Relaxed structures: SrCa3Mg4

In SrCa3Mg4, every Ca atom was replaced by Y, La or Eu. Each began in the structure of SrCa3Mg4, and the atoms and the lattice relaxed within its symmetry.

SrCa3Mg4 (P4/mmm), relaxed in PBEsol+U (VASP):
{"group": "P4/mmm", "cell": {"a": 5.621, "c": 7.972}, "sites": [["Ca", "1b", 0, 0, 0.5], ["Ca", "1c", 0.5, 0.5, 0], ["Ca", "1d", 0.5, 0.5, 0.5], ["Mg", "4i", 0, 0.5, 0.2608], ["Sr", "1a", 0, 0, 0]]}

SrCa3Mg4 (P4/mmm), relaxed in mBEEF (VASP):
{"group": "P4/mmm", "cell": {"a": 5.664, "c": 8.156}, "sites": [["Ca", "1b", 0, 0, 0.5], ["Ca", "1c", 0.5, 0.5, 0], ["Ca", "1d", 0.5, 0.5, 0.5], ["Mg", "4i", 0, 0.5, 0.2609], ["Sr", "1a", 0, 0, 0]]}

SrCa3Mg4 (P4/mmm), relaxed in HISS (our DFT code) (doubtful: the k-mesh, or the interpolation on it, may be too coarse):
{"group": "P4/mmm", "cell": {"a": 5.797, "c": 7.977}, "sites": [["Ca", "1b", 0, 0, 0.5], ["Ca", "1c", 0.5, 0.5, 0], ["Ca", "1d", 0.5, 0.5, 0.5], ["Mg", "4i", 0, 0.5, 0.2602], ["Sr", "1a", 0, 0, 0]]}

SrCa3Mg4 (P4/mmm), relaxed in HSE06 (our DFT code) (doubtful: the k-mesh, or the interpolation on it, may be too coarse):
{"group": "P4/mmm", "cell": {"a": 5.778, "c": 7.943}, "sites": [["Ca", "1b", 0, 0, 0.5], ["Ca", "1c", 0.5, 0.5, 0], ["Ca", "1d", 0.5, 0.5, 0.5], ["Mg", "4i", 0, 0.5, 0.2607], ["Sr", "1a", 0, 0, 0]]}

SrCa3Mg4 (P4/mmm), relaxed in vdW-DF-cx (SIESTA):
{"group": "P4/mmm", "cell": {"a": 5.638, "c": 8.004}, "sites": [["Ca", "1b", 0, 0, 0.5], ["Ca", "1c", 0.5, 0.5, 0], ["Ca", "1d", 0.5, 0.5, 0.5], ["Mg", "4i", 0, 0.5, 0.2608], ["Sr", "1a", 0, 0, 0]]}

SrY3Mg4 (P4/mmm), relaxed in PBEsol+U (VASP):
{"group": "P4/mmm", "cell": {"a": 5.455, "c": 7.62}, "sites": [["Mg", "4i", 0, 0.5, 0.2641], ["Sr", "1a", 0, 0, 0], ["Y", "1b", 0, 0, 0.5], ["Y", "1c", 0.5, 0.5, 0], ["Y", "1d", 0.5, 0.5, 0.5]]}

SrY3Mg4 (P4/mmm), relaxed in mBEEF (VASP):
{"group": "P4/mmm", "cell": {"a": 5.521, "c": 7.749}, "sites": [["Mg", "4i", 0, 0.5, 0.2653], ["Sr", "1a", 0, 0, 0], ["Y", "1b", 0, 0, 0.5], ["Y", "1c", 0.5, 0.5, 0], ["Y", "1d", 0.5, 0.5, 0.5]]}

SrY3Mg4 (P4/mmm), relaxed in HISS (our DFT code):
{"group": "P4/mmm", "cell": {"a": 5.552, "c": 7.779}, "sites": [["Mg", "4i", 0, 0.5, 0.2641], ["Sr", "1a", 0, 0, 0], ["Y", "1b", 0, 0, 0.5], ["Y", "1c", 0.5, 0.5, 0], ["Y", "1d", 0.5, 0.5, 0.5]]}

SrY3Mg4 (P4/mmm), relaxed in HSE06 (our DFT code):
{"group": "P4/mmm", "cell": {"a": 5.548, "c": 7.74}, "sites": [["Mg", "4i", 0, 0.5, 0.265], ["Sr", "1a", 0, 0, 0], ["Y", "1b", 0, 0, 0.5], ["Y", "1c", 0.5, 0.5, 0], ["Y", "1d", 0.5, 0.5, 0.5]]}

SrY3Mg4 (P4/mmm), relaxed in vdW-DF-cx (SIESTA):
{"group": "P4/mmm", "cell": {"a": 5.469, "c": 7.634}, "sites": [["Mg", "4i", 0, 0.5, 0.2641], ["Sr", "1a", 0, 0, 0], ["Y", "1b", 0, 0, 0.5], ["Y", "1c", 0.5, 0.5, 0], ["Y", "1d", 0.5, 0.5, 0.5]]}

SrLa3Mg4 (P4/mmm), relaxed in PBEsol (our DFT code):
{"group": "P4/mmm", "cell": {"a": 5.596, "c": 7.918}, "sites": [["La", "1b", 0, 0, 0.5], ["La", "1c", 0.5, 0.5, 0], ["La", "1d", 0.5, 0.5, 0.5], ["Mg", "4i", 0, 0.5, 0.2572], ["Sr", "1a", 0, 0, 0]]}

SrLa3Mg4 (P4/mmm), relaxed in PBEsol+U (VASP):
{"group": "P4/mmm", "cell": {"a": 5.594, "c": 7.924}, "sites": [["La", "1b", 0, 0, 0.5], ["La", "1c", 0.5, 0.5, 0], ["La", "1d", 0.5, 0.5, 0.5], ["Mg", "4i", 0, 0.5, 0.2573], ["Sr", "1a", 0, 0, 0]]}

SrLa3Mg4 (P4/mmm), relaxed in mBEEF (VASP):
{"group": "P4/mmm", "cell": {"a": 5.692, "c": 7.921}, "sites": [["La", "1b", 0, 0, 0.5], ["La", "1c", 0.5, 0.5, 0], ["La", "1d", 0.5, 0.5, 0.5], ["Mg", "4i", 0, 0.5, 0.2613], ["Sr", "1a", 0, 0, 0]]}

SrLa3Mg4 (P4/mmm), relaxed in HISS (our DFT code):
{"group": "P4/mmm", "cell": {"a": 5.745, "c": 8.035}, "sites": [["La", "1b", 0, 0, 0.5], ["La", "1c", 0.5, 0.5, 0], ["La", "1d", 0.5, 0.5, 0.5], ["Mg", "4i", 0, 0.5, 0.2611], ["Sr", "1a", 0, 0, 0]]}

SrLa3Mg4 (P4/mmm), relaxed in HSE06 (our DFT code):
{"group": "P4/mmm", "cell": {"a": 5.717, "c": 8.026}, "sites": [["La", "1b", 0, 0, 0.5], ["La", "1c", 0.5, 0.5, 0], ["La", "1d", 0.5, 0.5, 0.5], ["Mg", "4i", 0, 0.5, 0.2609], ["Sr", "1a", 0, 0, 0]]}

SrEu3Mg4 (P4/mmm), spin-polarized, relaxed in PBEsol+U (VASP):
{"group": "P4/mmm", "cell": {"a": 5.739, "c": 8.101}, "sites": [["Eu", "1b", 0, 0, 0.5], ["Eu", "1c", 0.5, 0.5, 0], ["Eu", "1d", 0.5, 0.5, 0.5], ["Mg", "4i", 0, 0.5, 0.255], ["Sr", "1a", 0, 0, 0]]}

SrEu3Mg4 (P4/mmm), spin-polarized, relaxed in HISS (our DFT code):
{"group": "P4/mmm", "cell": {"a": 5.895, "c": 8.305}, "sites": [["Eu", "1b", 0, 0, 0.5], ["Eu", "1c", 0.5, 0.5, 0], ["Eu", "1d", 0.5, 0.5, 0.5], ["Mg", "4i", 0, 0.5, 0.2546], ["Sr", "1a", 0, 0, 0]]}

SrEu3Mg4 (P4/mmm), spin-polarized, relaxed in HSE06 (our DFT code):
{"group": "P4/mmm", "cell": {"a": 5.879, "c": 8.263}, "sites": [["Eu", "1b", 0, 0, 0.5], ["Eu", "1c", 0.5, 0.5, 0], ["Eu", "1d", 0.5, 0.5, 0.5], ["Mg", "4i", 0, 0.5, 0.2544], ["Sr", "1a", 0, 0, 0]]}

SrY3Mg4 (P4/mmm), held on the lattice of SrCa3Mg4, relaxed in PBEsol (our DFT code):
{"group": "P4/mmm", "cell": {"a": 5.621, "c": 7.972}, "sites": [["Mg", "4i", 0, 0.5, 0.267], ["Sr", "1a", 0, 0, 0], ["Y", "1b", 0, 0, 0.5], ["Y", "1c", 0.5, 0.5, 0], ["Y", "1d", 0.5, 0.5, 0.5]]}

SrY3Mg4 (P4/mmm), held on the lattice of SrCa3Mg4, relaxed in PBEsol+U (VASP):
{"group": "P4/mmm", "cell": {"a": 5.621, "c": 7.972}, "sites": [["Mg", "4i", 0, 0.5, 0.2671], ["Sr", "1a", 0, 0, 0], ["Y", "1b", 0, 0, 0.5], ["Y", "1c", 0.5, 0.5, 0], ["Y", "1d", 0.5, 0.5, 0.5]]}

SrY3Mg4 (P4/mmm), held on the lattice of SrCa3Mg4, relaxed in r2SCAN (our DFT code):
{"group": "P4/mmm", "cell": {"a": 5.684, "c": 8.109}, "sites": [["Mg", "4i", 0, 0.5, 0.2677], ["Sr", "1a", 0, 0, 0], ["Y", "1b", 0, 0, 0.5], ["Y", "1c", 0.5, 0.5, 0], ["Y", "1d", 0.5, 0.5, 0.5]]}

SrY3Mg4 (P4/mmm), held on the lattice of SrCa3Mg4, relaxed in mBEEF (VASP):
{"group": "P4/mmm", "cell": {"a": 5.664, "c": 8.156}, "sites": [["Mg", "4i", 0, 0.5, 0.2678], ["Sr", "1a", 0, 0, 0], ["Y", "1b", 0, 0, 0.5], ["Y", "1c", 0.5, 0.5, 0], ["Y", "1d", 0.5, 0.5, 0.5]]}

SrY3Mg4 (P4/mmm), held on the lattice of SrCa3Mg4, relaxed in HISS (our DFT code) (doubtful: the k-mesh, or the interpolation on it, may be too coarse):
{"group": "P4/mmm", "cell": {"a": 5.796, "c": 7.979}, "sites": [["Mg", "4i", 0, 0.5, 0.2684], ["Sr", "1a", 0, 0, 0], ["Y", "1b", 0, 0, 0.5], ["Y", "1c", 0.5, 0.5, 0], ["Y", "1d", 0.5, 0.5, 0.5]]}

SrY3Mg4 (P4/mmm), held on the lattice of SrCa3Mg4, relaxed in HSE06 (our DFT code) (doubtful: the k-mesh, or the interpolation on it, may be too coarse):
{"group": "P4/mmm", "cell": {"a": 5.777, "c": 7.946}, "sites": [["Mg", "4i", 0, 0.5, 0.2689], ["Sr", "1a", 0, 0, 0], ["Y", "1b", 0, 0, 0.5], ["Y", "1c", 0.5, 0.5, 0], ["Y", "1d", 0.5, 0.5, 0.5]]}
